Tetragonal HgBiAlTe4 from first principles

HgBiAlTe4 was modelled from HgInAlTe4 (I-4; itself made from HgIn2Te4 by substitution) by replacing In by Bi.

The geometry is from PBEsol (VASP, 450 eV cutoff) under symmetry constraints. Single-point runs followed with the hybrid HSE06@PBE (GPAW). Values from the machine-learned potential PET-OMAD-S follow a separate relaxation.

Computing times, on virtual CPUs of a shared server
Method | k-points | One run
PBEsol (VASP) | 9×9×9 | not given
HSE06@PBE (GPAW) | 5×5×5 | 6.8 min on 8 CPUs
PET-OMAD-S | n/a | under 1 s on 1 CPU
One run is the wall time to compute the 7-atom cell from scratch, at fixed geometry with those k-points, plus any analysis of its bands, orbitals and charges, which differs between methods.

The HSE06@PBE k-mesh misses a band edge, which was reached by a step of 0.11 eV along the PBEsol bands. Spin-orbit coupling is left out of the properties listed below, though the crystal holds Bi, Hg and Te.

data_HgBiAlTe4
_symmetry_space_group_name_H-M 'I-4'
_symmetry_Int_Tables_number 82
_cell_length_a 6.2
_cell_length_b 6.2
_cell_length_c 12.472
_cell_angle_alpha 90
_cell_angle_beta 90
_cell_angle_gamma 90
loop_
_atom_site_label
_atom_site_fract_x
_atom_site_fract_y
_atom_site_fract_z
Al1 0 0 0.5
Bi1 0.5 0 0.25
Te1 0.2158 0.3142 0.1284
Hg1 0 0 0

Al has 4 Te at 2.65 Å; Hg has 4 Te at 2.85 Å; Bi has 4 Te at 3.03 Å.

Property | Method and value
Band gap (eV) | PBEsol gives 0.20, HSE06@PBE gives 0.48
Formation energy (eV/atom) | PBEsol gives −0.167, PET-OMAD-S gives −0.169
Volume per atom (Å³) | PBEsol gives 34.24, PET-OMAD-S gives 33.89
Bulk modulus (GPa) | PET-OMAD-S gives 26

At 0 K, PET-OMAD-S finds no imaginary vibration in a supercell of 56 atoms.